PtNiGeSi (P4mm)

The starting structure is that of NiSi (Pmmn), with 1/2 of the Ni replaced by Pt and 1/2 of the Si replaced by Ge in one ordered arrangement.

We optimised the atoms and lattice with plane-wave PBEsol in VASP, keeping the symmetry. We then ran r2SCAN (GPAW) on the result. For comparison we relaxed it with the machine-learned potential MACE-MPA-0.

Computing times, on virtual CPUs of a shared server
Method | k-points | One run
PBEsol (VASP) | 12×12×8 | not given
r2SCAN (GPAW) | 12×12×8 | 4.7 min on 2 CPUs
MACE-MPA-0 | n/a | under 1 s on 1 CPU
One run is the wall time to compute the 4-atom cell from scratch, at fixed geometry with those k-points, plus any analysis of its bands, orbitals and charges, which differs between methods.

The density of states is a broadened average over interpolated bands, and can be 20% or more from the value at the Fermi level itself. The properties listed below are for a state with no moment on Ni. The Fermi velocity is from interpolated bands, which at times puts it 10 to 20% too low.

data_PtNiGeSi
_symmetry_space_group_name_H-M 'P4mm'
_symmetry_Int_Tables_number 99
_cell_length_a 3.317
_cell_length_b 3.317
_cell_length_c 4.959
_cell_angle_alpha 90
_cell_angle_beta 90
_cell_angle_gamma 90
loop_
_atom_site_label
_atom_site_fract_x
_atom_site_fract_y
_atom_site_fract_z
Si1 0 0 0.1596
Ni1 0 0 0.6714
Ge1 0.5 0.5 0.8323
Pt1 0.5 0.5 0.3366

Formation energy (eV/atom): PBEsol gives −0.430, MACE-MPA-0 gives −0.355
Volume per atom (Å³): PBEsol gives 13.64, MACE-MPA-0 gives 14.06
Bulk modulus (GPa): PBEsol gives 173, MACE-MPA-0 gives 154
Density of states at E_F (states/eV per atom): PBEsol gives 0.27, r2SCAN gives 0.24
Shear modulus (GPa): PBEsol gives 58, MACE-MPA-0 gives 51
Highest phonon at Γ (cm⁻¹): PBEsol gives 301, MACE-MPA-0 gives 278
Mean Fermi velocity (10⁵ m/s): PBEsol gives 6.0, r2SCAN gives 6.5

It has no band gap in PBEsol, and the states at the Fermi level are mainly Ni d and Pt d.

At 0 K, PBEsol finds no imaginary vibration at the zone centre.